Relaxed structures: Ga2Al4N5P

Biaxial strain was applied to Ga2Al4N5P in the (11-20) plane. Positive strain is tensile. Indices refer to the conventional cell of the ordered crystal (P3m1). The atoms and the rest of the lattice relaxed, so that the only stress is the imposed one.

Ga2Al4N5P (P3m1), relaxed in r2SCAN+rVV10 (our DFT code):
{"group": "P3m1", "cell": {"a": 3.227, "c": 15.947}, "sites": [["Al", "1a", 0, 0, 0.8293], ["Al", "1c", "2/3", "1/3", 0.3613], ["Al", "1c", "2/3", "1/3", 0.6759], ["Al", "1c", "2/3", "1/3", 0.9824], ["Ga", "1a", 0, 0, 0.1406], ["Ga", "1a", 0, 0, 0.5187], ["N", "1a", 0, 0, 0.6416], ["N", "1a", 0, 0, 0.9477], ["N", "1c", "2/3", "1/3", 0.1012], ["N", "1c", "2/3", "1/3", 0.4795], ["N", "1c", "2/3", "1/3", 0.7944], ["P", "1a", 0, 0, 0.2874]]}

Ga2Al4N5P (P3m1), relaxed in mBEEF (VASP):
{"group": "P3m1", "cell": {"a": 3.233, "c": 15.879}, "sites": [["Al", "1a", 0, 0, 0.8291], ["Al", "1c", "2/3", "1/3", 0.3613], ["Al", "1c", "2/3", "1/3", 0.6758], ["Al", "1c", "2/3", "1/3", 0.9819], ["Ga", "1a", 0, 0, 0.1398], ["Ga", "1a", 0, 0, 0.5183], ["N", "1a", 0, 0, 0.6418], ["N", "1a", 0, 0, 0.9478], ["N", "1c", "2/3", "1/3", 0.1011], ["N", "1c", "2/3", "1/3", 0.4799], ["N", "1c", "2/3", "1/3", 0.7947], ["P", "1a", 0, 0, 0.2884]]}

Ga2Al4N5P (P3m1), relaxed in HSE06 (our DFT code):
{"group": "P3m1", "cell": {"a": 3.233, "c": 15.926}, "sites": [["Al", "1a", 0, 0, 0.8292], ["Al", "1c", "2/3", "1/3", 0.361], ["Al", "1c", "2/3", "1/3", 0.676], ["Al", "1c", "2/3", "1/3", 0.9823], ["Ga", "1a", 0, 0, 0.1403], ["Ga", "1a", 0, 0, 0.5184], ["N", "1a", 0, 0, 0.6416], ["N", "1a", 0, 0, 0.9477], ["N", "1c", "2/3", "1/3", 0.1012], ["N", "1c", "2/3", "1/3", 0.4797], ["N", "1c", "2/3", "1/3", 0.7945], ["P", "1a", 0, 0, 0.2879]]}

Ga2Al4N5P (P3m1), relaxed in HSEsol+SOC (our DFT code):
{"group": "P3m1", "cell": {"a": 3.215, "c": 15.857}, "sites": [["Al", "1a", 0, 0, 0.8291], ["Al", "1c", "2/3", "1/3", 0.3614], ["Al", "1c", "2/3", "1/3", 0.6758], ["Al", "1c", "2/3", "1/3", 0.9823], ["Ga", "1a", 0, 0, 0.1401], ["Ga", "1a", 0, 0, 0.5186], ["N", "1a", 0, 0, 0.6415], ["N", "1a", 0, 0, 0.9478], ["N", "1c", "2/3", "1/3", 0.1013], ["N", "1c", "2/3", "1/3", 0.4801], ["N", "1c", "2/3", "1/3", 0.7945], ["P", "1a", 0, 0, 0.2874]]}

Ga2Al4N5P (P3m1), +0.75% biaxial strain in the (11-20) plane, relaxed in r2SCAN (our DFT code):
{"group": "Cm", "cell": {"a": 5.641, "b": 3.218, "c": 16.088, "beta": 90.0}, "sites": [["Al", "2a", 0.0001, 0, 0.1705], ["Al", "2a", 0.3327, 0, 0.6387], ["Al", "2a", 0.3331, 0, 0.0174], ["Al", "2a", 0.3332, 0, 0.3239], ["Ga", "2a", 0.0006, 0, 0.4813], ["Ga", "2a", 0.4998, 0.5, 0.8592], ["N", "2a", 0.0008, 0, 0.0525], ["N", "2a", 0.001, 0, 0.3587], ["N", "2a", 0.3319, 0, 0.8989], ["N", "2a", 0.3324, 0, 0.2058], ["N", "2a", 0.3327, 0, 0.5209], ["P", "2a", 0.0016, 0, 0.7122]]}

Ga2Al4N5P (P3m1), +0.75% biaxial strain in the (11-20) plane, relaxed in PBEsol (our DFT code):
{"group": "Cm", "cell": {"a": 5.638, "b": 3.214, "c": 16.115, "beta": 90.0}, "sites": [["Al", "2a", 0.0002, 0, 0.1707], ["Al", "2a", 0.3326, 0, 0.638], ["Al", "2a", 0.333, 0, 0.0177], ["Al", "2a", 0.3332, 0, 0.3239], ["Ga", "2a", 0.0007, 0, 0.4809], ["Ga", "2a", 0.4997, 0.5, 0.8597], ["N", "2a", 0.0009, 0, 0.0525], ["N", "2a", 0.0012, 0, 0.3584], ["N", "2a", 0.3317, 0, 0.8991], ["N", "2a", 0.3323, 0, 0.2057], ["N", "2a", 0.3327, 0, 0.5202], ["P", "2a", 0.0018, 0, 0.713]]}

Ga2Al4N5P (P3m1), +0.75% biaxial strain in the (11-20) plane, relaxed in r2SCAN+rVV10 (our DFT code):
{"group": "Cm", "cell": {"a": 5.631, "b": 3.212, "c": 16.065, "beta": 90.0}, "sites": [["Al", "2a", 0.0002, 0, 0.1706], ["Al", "2a", 0.3327, 0, 0.6386], ["Al", "2a", 0.333, 0, 0.0173], ["Al", "2a", 0.3332, 0, 0.324], ["Ga", "2a", 0.0007, 0, 0.4812], ["Ga", "2a", 0.4998, 0.5, 0.8592], ["N", "2a", 0.0009, 0, 0.0524], ["N", "2a", 0.0011, 0, 0.3587], ["N", "2a", 0.3319, 0, 0.8989], ["N", "2a", 0.3324, 0, 0.2058], ["N", "2a", 0.3327, 0, 0.5208], ["P", "2a", 0.0017, 0, 0.7124]]}

Ga2Al4N5P (P3m1), +0.75% biaxial strain in the (11-20) plane, relaxed in HSE06 (our DFT code):
{"group": "Cm", "cell": {"a": 5.643, "b": 3.216, "c": 16.042, "beta": 90.0}, "sites": [["Al", "2a", 0.0002, 0, 0.1706], ["Al", "2a", 0.3324, 0, 0.6387], ["Al", "2a", 0.3331, 0, 0.0176], ["Al", "2a", 0.3332, 0, 0.3239], ["Ga", "2a", 0.0006, 0, 0.4814], ["Ga", "2a", 0.4999, 0.5, 0.8596], ["N", "2a", 0.001, 0, 0.0525], ["N", "2a", 0.0011, 0, 0.3585], ["N", "2a", 0.3319, 0, 0.899], ["N", "2a", 0.3324, 0, 0.2057], ["N", "2a", 0.3326, 0, 0.5205], ["P", "2a", 0.0018, 0, 0.712]]}

Ga2Al4N5P (P3m1), +0.75% biaxial strain in the (11-20) plane, relaxed in HSEsol+SOC (our DFT code):
{"group": "Cm", "cell": {"a": 5.609, "b": 3.197, "c": 15.978, "beta": 90.0}, "sites": [["Al", "2a", 0.0003, 0, 0.1707], ["Al", "2a", 0.3323, 0, 0.6383], ["Al", "2a", 0.3331, 0, 0.0176], ["Al", "2a", 0.3332, 0, 0.324], ["Ga", "2a", 0.0007, 0, 0.4812], ["Ga", "2a", 0.4999, 0.5, 0.8598], ["N", "2a", 0.001, 0, 0.0525], ["N", "2a", 0.0012, 0, 0.3587], ["N", "2a", 0.3319, 0, 0.8989], ["N", "2a", 0.3323, 0, 0.2057], ["N", "2a", 0.3326, 0, 0.5201], ["P", "2a", 0.0016, 0, 0.7125]]}

Ga2Al4N5P (P3m1), +1.5% biaxial strain in the (11-20) plane, relaxed in r2SCAN (our DFT code):
{"group": "Cm", "cell": {"a": 5.683, "b": 3.204, "c": 16.207, "beta": 90.0}, "sites": [["Al", "2a", 0.0003, 0, 0.1704], ["Al", "2a", 0.3321, 0, 0.6386], ["Al", "2a", 0.3329, 0, 0.0172], ["Al", "2a", 0.3332, 0, 0.3238], ["Ga", "2a", 0.0011, 0, 0.4812], ["Ga", "2a", 0.4996, 0.5, 0.859], ["N", "2a", 0.0016, 0, 0.0526], ["N", "2a", 0.002, 0, 0.3589], ["N", "2a", 0.3307, 0, 0.8991], ["N", "2a", 0.3316, 0, 0.206], ["N", "2a", 0.332, 0, 0.5211], ["P", "2a", 0.0031, 0, 0.712]]}

Ga2Al4N5P (P3m1), +1.5% biaxial strain in the (11-20) plane, relaxed in PBEsol (our DFT code):
{"group": "Cm", "cell": {"a": 5.68, "b": 3.197, "c": 16.235, "beta": 90.0}, "sites": [["Al", "2a", 0.0004, 0, 0.1706], ["Al", "2a", 0.3316, 0, 0.6376], ["Al", "2a", 0.3328, 0, 0.0177], ["Al", "2a", 0.333, 0, 0.3237], ["Ga", "2a", 0.0013, 0, 0.4806], ["Ga", "2a", 0.4996, 0.5, 0.8599], ["N", "2a", 0.0019, 0, 0.0528], ["N", "2a", 0.0022, 0, 0.3585], ["N", "2a", 0.3304, 0, 0.8994], ["N", "2a", 0.3313, 0, 0.2059], ["N", "2a", 0.3319, 0, 0.5203], ["P", "2a", 0.0036, 0, 0.713]]}

Ga2Al4N5P (P3m1), +1.5% biaxial strain in the (11-20) plane, relaxed in r2SCAN+rVV10 (our DFT code):
{"group": "Cm", "cell": {"a": 5.673, "b": 3.198, "c": 16.185, "beta": 90.0}, "sites": [["Al", "2a", 0.0003, 0, 0.1704], ["Al", "2a", 0.3321, 0, 0.6385], ["Al", "2a", 0.3328, 0, 0.0172], ["Al", "2a", 0.3331, 0, 0.3238], ["Ga", "2a", 0.0012, 0, 0.4811], ["Ga", "2a", 0.4996, 0.5, 0.8591], ["N", "2a", 0.0016, 0, 0.0526], ["N", "2a", 0.002, 0, 0.3589], ["N", "2a", 0.3306, 0, 0.8991], ["N", "2a", 0.3315, 0, 0.206], ["N", "2a", 0.332, 0, 0.5211], ["P", "2a", 0.0031, 0, 0.7123]]}

Ga2Al4N5P (P3m1), +1.5% biaxial strain in the (11-20) plane, relaxed in HSE06 (our DFT code):
{"group": "Cm", "cell": {"a": 5.685, "b": 3.203, "c": 16.162, "beta": 90.0}, "sites": [["Al", "2a", 0.0003, 0, 0.1705], ["Al", "2a", 0.3317, 0, 0.6386], ["Al", "2a", 0.3329, 0, 0.0174], ["Al", "2a", 0.3332, 0, 0.3237], ["Ga", "2a", 0.0011, 0, 0.4812], ["Ga", "2a", 0.4997, 0.5, 0.8595], ["N", "2a", 0.0017, 0, 0.0526], ["N", "2a", 0.0021, 0, 0.3588], ["N", "2a", 0.3307, 0, 0.8992], ["N", "2a", 0.3315, 0, 0.2059], ["N", "2a", 0.332, 0, 0.5208], ["P", "2a", 0.0031, 0, 0.7119]]}

Ga2Al4N5P (P3m1), +1.5% biaxial strain in the (11-20) plane, relaxed in HSEsol+SOC (our DFT code):
{"group": "Cm", "cell": {"a": 5.651, "b": 3.183, "c": 16.097, "beta": 90.0}, "sites": [["Al", "2a", 0.0004, 0, 0.1706], ["Al", "2a", 0.3317, 0, 0.6381], ["Al", "2a", 0.3328, 0, 0.0174], ["Al", "2a", 0.3331, 0, 0.3239], ["Ga", "2a", 0.0013, 0, 0.481], ["Ga", "2a", 0.4997, 0.5, 0.8597], ["N", "2a", 0.0018, 0, 0.0526], ["N", "2a", 0.0022, 0, 0.3589], ["N", "2a", 0.3306, 0, 0.8991], ["N", "2a", 0.3315, 0, 0.206], ["N", "2a", 0.332, 0, 0.5203], ["P", "2a", 0.003, 0, 0.7124]]}

Ga2Al4N5P (P3m1), +2.25% biaxial strain in the (11-20) plane, relaxed in r2SCAN (our DFT code):
{"group": "Cm", "cell": {"a": 5.725, "b": 3.191, "c": 16.327, "beta": 90.0}, "sites": [["Al", "2a", 0.0003, 0, 0.1703], ["Al", "2a", 0.3313, 0, 0.6384], ["Al", "2a", 0.3328, 0, 0.0171], ["Al", "2a", 0.3331, 0, 0.3237], ["Ga", "2a", 0.0015, 0, 0.481], ["Ga", "2a", 0.4995, 0.5, 0.859], ["N", "2a", 0.0023, 0, 0.0528], ["N", "2a", 0.0027, 0, 0.359], ["N", "2a", 0.3297, 0, 0.8993], ["N", "2a", 0.3308, 0, 0.2062], ["N", "2a", 0.3314, 0, 0.5213], ["P", "2a", 0.0046, 0, 0.7118]]}

Ga2Al4N5P (P3m1), +2.25% biaxial strain in the (11-20) plane, relaxed in PBEsol (our DFT code):
{"group": "Cm", "cell": {"a": 5.722, "b": 3.181, "c": 16.355, "beta": 90.0}, "sites": [["Al", "2a", 0.0005, 0, 0.1705], ["Al", "2a", 0.3308, 0, 0.6372], ["Al", "2a", 0.3326, 0, 0.0177], ["Al", "2a", 0.3329, 0, 0.3235], ["Ga", "2a", 0.0018, 0, 0.4803], ["Ga", "2a", 0.4995, 0.5, 0.86], ["N", "2a", 0.0027, 0, 0.0531], ["N", "2a", 0.0031, 0, 0.3586], ["N", "2a", 0.3292, 0, 0.8998], ["N", "2a", 0.3305, 0, 0.2061], ["N", "2a", 0.3313, 0, 0.5203], ["P", "2a", 0.0052, 0, 0.7128]]}

Ga2Al4N5P (P3m1), +2.25% biaxial strain in the (11-20) plane, relaxed in r2SCAN+rVV10 (our DFT code):
{"group": "Cm", "cell": {"a": 5.715, "b": 3.184, "c": 16.304, "beta": 90.0}, "sites": [["Al", "2a", 0.0004, 0, 0.1703], ["Al", "2a", 0.3313, 0, 0.6383], ["Al", "2a", 0.3327, 0, 0.0171], ["Al", "2a", 0.3331, 0, 0.3237], ["Ga", "2a", 0.0016, 0, 0.4809], ["Ga", "2a", 0.4995, 0.5, 0.8591], ["N", "2a", 0.0023, 0, 0.0528], ["N", "2a", 0.0028, 0, 0.359], ["N", "2a", 0.3295, 0, 0.8993], ["N", "2a", 0.3308, 0, 0.2062], ["N", "2a", 0.3314, 0, 0.5212], ["P", "2a", 0.0047, 0, 0.7121]]}

Ga2Al4N5P (P3m1), +2.25% biaxial strain in the (11-20) plane, relaxed in HSE06 (our DFT code):
{"group": "Cm", "cell": {"a": 5.727, "b": 3.19, "c": 16.281, "beta": 90.0}, "sites": [["Al", "2a", 0.0003, 0, 0.1704], ["Al", "2a", 0.3311, 0, 0.6383], ["Al", "2a", 0.3328, 0, 0.0173], ["Al", "2a", 0.3332, 0, 0.3236], ["Ga", "2a", 0.0015, 0, 0.481], ["Ga", "2a", 0.4995, 0.5, 0.8595], ["N", "2a", 0.0024, 0, 0.0528], ["N", "2a", 0.0029, 0, 0.3589], ["N", "2a", 0.3296, 0, 0.8994], ["N", "2a", 0.3308, 0, 0.2061], ["N", "2a", 0.3314, 0, 0.5209], ["P", "2a", 0.0045, 0, 0.7117]]}

Ga2Al4N5P (P3m1), +2.25% biaxial strain in the (11-20) plane, relaxed in HSEsol+SOC (our DFT code):
{"group": "Cm", "cell": {"a": 5.693, "b": 3.17, "c": 16.216, "beta": 90.0}, "sites": [["Al", "2a", 0.0005, 0, 0.1705], ["Al", "2a", 0.3311, 0, 0.6379], ["Al", "2a", 0.3326, 0, 0.0173], ["Al", "2a", 0.3331, 0, 0.3238], ["Ga", "2a", 0.0017, 0, 0.4808], ["Ga", "2a", 0.4995, 0.5, 0.8597], ["N", "2a", 0.0024, 0, 0.0528], ["N", "2a", 0.003, 0, 0.3591], ["N", "2a", 0.3294, 0, 0.8993], ["N", "2a", 0.3307, 0, 0.2062], ["N", "2a", 0.3314, 0, 0.5205], ["P", "2a", 0.0045, 0, 0.7122]]}

Ga2Al4N5P (P3m1), +2.25% biaxial strain in the (11-20) plane, other dimensions held, relaxed in r2SCAN (our DFT code):
{"group": "Cm", "cell": {"a": 5.725, "b": 3.233, "c": 16.327, "beta": 90.0}, "sites": [["Al", "2a", 0.0001, 0, 0.1704], ["Al", "2a", 0.3321, 0, 0.6387], ["Al", "2a", 0.3331, 0, 0.0171], ["Al", "2a", 0.3333, 0, 0.3238], ["Ga", "2a", 0.0009, 0, 0.4812], ["Ga", "2a", 0.4996, 0.5, 0.8591], ["N", "2a", 0.0014, 0, 0.0527], ["N", "2a", 0.0017, 0, 0.359], ["N", "2a", 0.3311, 0, 0.8991], ["N", "2a", 0.3318, 0, 0.2061], ["N", "2a", 0.3321, 0, 0.5212], ["P", "2a", 0.0029, 0, 0.7115]]}

Ga2Al4N5P (P3m1), +2.25% biaxial strain in the (11-20) plane, other dimensions held, relaxed in PBEsol (our DFT code):
{"group": "Cm", "cell": {"a": 5.722, "b": 3.231, "c": 16.355, "beta": 90.0}, "sites": [["Al", "2a", 0.0002, 0, 0.1706], ["Al", "2a", 0.3318, 0, 0.6377], ["Al", "2a", 0.333, 0, 0.0177], ["Al", "2a", 0.3332, 0, 0.3237], ["Ga", "2a", 0.0009, 0, 0.4807], ["Ga", "2a", 0.4996, 0.5, 0.86], ["N", "2a", 0.0016, 0, 0.0529], ["N", "2a", 0.0018, 0, 0.3586], ["N", "2a", 0.331, 0, 0.8994], ["N", "2a", 0.3317, 0, 0.206], ["N", "2a", 0.3321, 0, 0.5204], ["P", "2a", 0.0031, 0, 0.7123]]}

Ga2Al4N5P (P3m1), +2.25% biaxial strain in the (11-20) plane, other dimensions held, relaxed in r2SCAN+rVV10 (our DFT code):
{"group": "Cm", "cell": {"a": 5.715, "b": 3.227, "c": 16.304, "beta": 90.0}, "sites": [["Al", "2a", 0.0001, 0, 0.1704], ["Al", "2a", 0.3322, 0, 0.6386], ["Al", "2a", 0.333, 0, 0.0171], ["Al", "2a", 0.3332, 0, 0.3238], ["Ga", "2a", 0.0009, 0, 0.4811], ["Ga", "2a", 0.4996, 0.5, 0.8591], ["N", "2a", 0.0014, 0, 0.0527], ["N", "2a", 0.0017, 0, 0.359], ["N", "2a", 0.331, 0, 0.8991], ["N", "2a", 0.3318, 0, 0.2061], ["N", "2a", 0.3321, 0, 0.5211], ["P", "2a", 0.0029, 0, 0.7117]]}

Ga2Al4N5P (P3m1), +2.25% biaxial strain in the (11-20) plane, other dimensions held, relaxed in HSE06 (our DFT code):
{"group": "Cm", "cell": {"a": 5.727, "b": 3.234, "c": 16.281, "beta": 90.0}, "sites": [["Al", "2a", 0.0002, 0, 0.1705], ["Al", "2a", 0.3319, 0, 0.6386], ["Al", "2a", 0.3331, 0, 0.0174], ["Al", "2a", 0.3333, 0, 0.3237], ["Ga", "2a", 0.0008, 0, 0.4813], ["Ga", "2a", 0.4997, 0.5, 0.8596], ["N", "2a", 0.0015, 0, 0.0527], ["N", "2a", 0.0017, 0, 0.3588], ["N", "2a", 0.3311, 0, 0.8992], ["N", "2a", 0.3318, 0, 0.206], ["N", "2a", 0.3321, 0, 0.5208], ["P", "2a", 0.0028, 0, 0.7113]]}

Ga2Al4N5P (P3m1), +2.25% biaxial strain in the (11-20) plane, other dimensions held, relaxed in HSEsol+SOC (our DFT code):
{"group": "Cm", "cell": {"a": 5.693, "b": 3.214, "c": 16.216, "beta": 90.0}, "sites": [["Al", "2a", 0.0003, 0, 0.1706], ["Al", "2a", 0.3318, 0, 0.6382], ["Al", "2a", 0.333, 0, 0.0174], ["Al", "2a", 0.3332, 0, 0.3239], ["Ga", "2a", 0.001, 0, 0.481], ["Ga", "2a", 0.4997, 0.5, 0.8598], ["N", "2a", 0.0015, 0, 0.0527], ["N", "2a", 0.0018, 0, 0.359], ["N", "2a", 0.3311, 0, 0.8991], ["N", "2a", 0.3318, 0, 0.2061], ["N", "2a", 0.3321, 0, 0.5204], ["P", "2a", 0.0027, 0, 0.7118]]}
